Crystal record: Hg4S3Te (P3m1)

Hg4S3Te was built from Zn4S3Te (P3m1; itself made from ZnS by substitution) by replacing Zn by Hg.

How was it computed?
We optimised the atoms and lattice with plane-wave PBEsol in VASP, keeping the symmetry. For comparison we relaxed it with the machine-learned potential PET-MAD-S 1.6.

Computing times, on virtual CPUs of a shared server
Method | k-points | One run
PBEsol (VASP) | 7×7×2 | not given
r2SCAN+D3(BJ) (GPAW) | 7×7×2 | 2 min on 8 CPUs
HSE06 (VASP) | 4×4×1 | not given
PET-MAD-S 1.6 | n/a | under 1 s on 1 CPU
One run is the wall time to compute the 8-atom cell from scratch, at fixed geometry with those k-points, plus any analysis of its bands, orbitals and charges, which differs between methods.

The formation energy's elemental references include the S8 molecule.

Where are the atoms?
{"space_group": "P3m1 (No. 156)", "abc_angstrom": [4.266, 4.266, 14.039], "angles": [90, 90, 120], "sites": [["S", "1c", 0.6667, 0.3333, 0.451], ["S", "1b", 0.3333, 0.6667, 0.6884], ["S", "1c", 0.6667, 0.3333, 0.926], ["Hg", "1b", 0.3333, 0.6667, 0.9815], ["Hg", "1c", 0.6667, 0.3333, 0.2714], ["Hg", "1b", 0.3333, 0.6667, 0.5059], ["Hg", "1c", 0.6667, 0.3333, 0.7431], ["Te", "1b", 0.3333, 0.6667, 0.1827]]}

What does the calculation predict?
Property | Method and value
Formation energy (eV/atom) | PBEsol gives −0.134, PET-MAD-S 1.6 gives −0.193
Volume per atom (Å³) | PBEsol gives 27.66, PET-MAD-S 1.6 gives 28.31
Bulk modulus (GPa) | PBEsol gives 53, PET-MAD-S 1.6 gives 49
Shear modulus (GPa) | PBEsol gives 14, PET-MAD-S 1.6 gives 14

It has no band gap in PBEsol. In GPAW, PBEsol gives a formation energy of −0.178 eV/atom.

What is known of its stability?
At 0 K, PBEsol finds no imaginary vibration at the zone centre, though r2SCAN+D3(BJ) in the program GPAW finds a vibration that is very soft or unstable.